Relaxed structures: CoNi4

Shear strain was applied to CoNi4 between [110] and [001]. The strain is the decrease of the right angle between them, in hundredths of a radian. Indices refer to the conventional cell of the ordered crystal (I4/m). On the cubic axes of the simpler crystal in which Co and Ni aren't told apart, [001] is of the type <100> and [110] is of the type <210>. Only the atoms relaxed in the strained cells.

CoNi4 (I4/m), +1.5% shear strain between [110] and [001], spin-polarized, relaxed in PBEsol (VASP):
{"group": "P-1", "cell": {"a": 3.457, "b": 4.217, "c": 4.24, "alpha": 80.71, "beta": 65.94, "gamma": 66.66}, "sites": [["Co", "1a", 0, 0, 0], ["Ni", "2i", 0.201, 0.198, 0.4002], ["Ni", "2i", 0.3989, 0.4002, 0.802]]}

CoNi4 (I4/m), +1.5% shear strain between [110] and [001], spin-polarized, relaxed in r2SCAN (our DFT code):
{"group": "P-1", "cell": {"a": 3.494, "b": 4.236, "c": 4.26, "alpha": 80.59, "beta": 65.79, "gamma": 66.51}, "sites": [["Co", "1a", 0, 0, 0], ["Ni", "2i", 0.2013, 0.1967, 0.4014], ["Ni", "2i", 0.3975, 0.4014, 0.8033]]}

CoNi4 (I4/m), +3% shear strain between [110] and [001], spin-polarized, relaxed in PBEsol (VASP):
{"group": "P-1", "cell": {"a": 3.457, "b": 4.193, "c": 4.24, "alpha": 80.98, "beta": 65.94, "gamma": 67.38}, "sites": [["Co", "1a", 0, 0, 0], ["Ni", "2i", 0.2011, 0.1981, 0.4002], ["Ni", "2i", 0.3989, 0.4002, 0.802]]}

CoNi4 (I4/m), +3% shear strain between [110] and [001], spin-polarized, relaxed in r2SCAN (our DFT code):
{"group": "P-1", "cell": {"a": 3.494, "b": 4.212, "c": 4.26, "alpha": 80.86, "beta": 65.79, "gamma": 67.23}, "sites": [["Co", "1a", 0, 0, 0], ["Ni", "2i", 0.2007, 0.4014, 0.1967], ["Ni", "2i", 0.3972, 0.8033, 0.4013]]}

CoNi4 (I4/m), +4.5% shear strain between [110] and [001], spin-polarized, relaxed in PBEsol (VASP):
{"group": "P-1", "cell": {"a": 3.458, "b": 4.17, "c": 4.24, "alpha": 81.26, "beta": 65.94, "gamma": 68.11}, "sites": [["Co", "1a", 0, 0, 0], ["Ni", "2i", 0.2013, 0.1981, 0.4002], ["Ni", "2i", 0.3989, 0.4001, 0.802]]}

CoNi4 (I4/m), +4.5% shear strain between [110] and [001], spin-polarized, relaxed in LDA (our DFT code):
{"group": "P-1", "cell": {"a": 3.42, "b": 4.125, "c": 4.195, "alpha": 81.26, "beta": 65.94, "gamma": 68.11}, "sites": [["Co", "1a", 0, 0, 0], ["Ni", "2i", 0.2013, 0.1982, 0.4002], ["Ni", "2i", 0.3989, 0.4001, 0.8019]]}

CoNi4 (I4/m), +4.5% shear strain between [110] and [001], spin-polarized, relaxed in r2SCAN (our DFT code):
{"group": "P-1", "cell": {"a": 3.495, "b": 4.188, "c": 4.26, "alpha": 81.14, "beta": 65.78, "gamma": 67.95}, "sites": [["Co", "1a", 0, 0, 0], ["Ni", "2i", 0.2018, 0.1967, 0.4012], ["Ni", "2i", 0.3973, 0.4014, 0.8033]]}
